Orthorhombic Na2TiO3 from first principles

Na2TiO3 was built from Li2TiO3 (Imm2) by replacing Li by Na.

How was it computed?
Structure relaxed by r2SCAN in the program VASP. Also run on that structure: the hybrid HSE06 (Quantum ESPRESSO).

Computing times, on virtual CPUs of a shared Intel Xeon server
Method | k-points | One run
r2SCAN (VASP) | 10×10×10 | not given
mBJ (VASP) | 10×10×10 | not given
HSE06 (Quantum ESPRESSO) | 5×5×5 | 35 min on 16 CPUs
revM06 (VASP) | 5×5×5 | not given
HSE06+BSE (VASP) | 8×8×8 | not given
PBEsol+DMFT (w2dynamics) | 12×12×12 | not given
One run is the wall time to compute the 6-atom cell from scratch, at fixed geometry with those k-points, plus any analysis of its bands, orbitals and charges, which differs between methods. The time of a method with +BSE in its name includes its semilocal bands and screening, but not the run whose gap it borrows. DMFT's k-points and times are for primitive cells, which can have fewer atoms, and one run covers its bands and all the iterations of its loop.

The cell's proportions changed by 24% as it relaxed. For the thermal conductivity, force constants were fitted to randomly displaced supercells, with k-meshes of their own, for the phonons' Boltzmann equation with three-phonon, four-phonon and isotope scattering. The crystal is perfect, ordered and at its 0 K volume, and conduction and scattering by electrons are left out. With r2SCAN or PBEsol, half of about 90 measured crystals came within a fifth and nine in ten within a factor of 2, not counting the softest and most anharmonic, for which no value is given. Heat that tunnels between modes is added, by Wigner's formula. Where no program gave Born charges under r2SCAN, PBEsol's were used, which in eleven tests changed a value by up to 4%. A learned potential lacks long-range dipole forces, and is typically 10 to 25% from DFT.

Where are the atoms?
The crystal is orthorhombic, Imm2 (No. 44), with a = 2.946 Å, b = 9.684 Å, c = 4.881 Å. Its sites are Na 4d (0, 0.326, 0.017); O 2a (0, 0, 0.419), 4d (0, 0.366, 0.491); Ti 2a (0, 0, 0.061).

What does the calculation predict?
Property | r2SCAN | HSE06
Band gap (eV) | 3.97 | 5.18
Formation energy (eV/atom) | −2.678 | n/a
Volume per atom (Å³) | 11.60 | n/a
Mean lattice thermal conductivity at 300 K (W/(m K)) | 10.5 | n/a

In r2SCAN the gap is nearly direct; the valence edge is mainly O p; the conduction edge is mainly Ti d. revM06 typically makes a semiconductor's gap 1.3 eV too wide. The hybrid revM06 in the program VASP disagrees on the band gap, giving 7.37 eV. Dynamical mean-field theory (PBEsol+DMFT in w2dynamics; U = 4.6 eV and J = 0.57 eV on Ti d; a static U of 8 eV on O p) describes the paramagnet at 600 K. Such results depend on U and J, and a gap is typically 0.6 eV off. The paramagnet is an insulator, whose states are 3% Ti d just below the gap and 88% just above. It has a gap of about 4.7 eV and no large unscreened d moment. Excitons were added by the Bethe-Salpeter equation (HSE06+BSE, in VASP), on PBEsol bands moved rigidly to the gap of HSE06. In tests, such excitons' binding energies lay up to 35% above those of published calculations. The ions are held still. In a polar crystal their screening weakens the real binding, at times severalfold if it is well under 1 eV. The equation's k-mesh and limited bands can put its refractive index 5% off, or 10% near the absorption edge. HSE06's gap is often 1 to 3 eV too narrow in a wide-gap crystal, and about 1 eV in a thin film, which puts the excitons too low by as much, and an index up to 15% too high. In HSE06+BSE, the lowest direct exciton's binding energy is 1.71 eV, the lowest bright exciton's energy is 3.55 eV and the mean refractive index at 589 nm is 2.02. The binding energy counts from the smallest direct gap, and that exciton is dark or weak.

What has been measured?
A sample of this composition has been made, with a cell that fits C2/c (Song et al., 2017).

What is known of its stability?
At 0 K, PBEsol in the program VASP finds no imaginary vibration at the zone centre.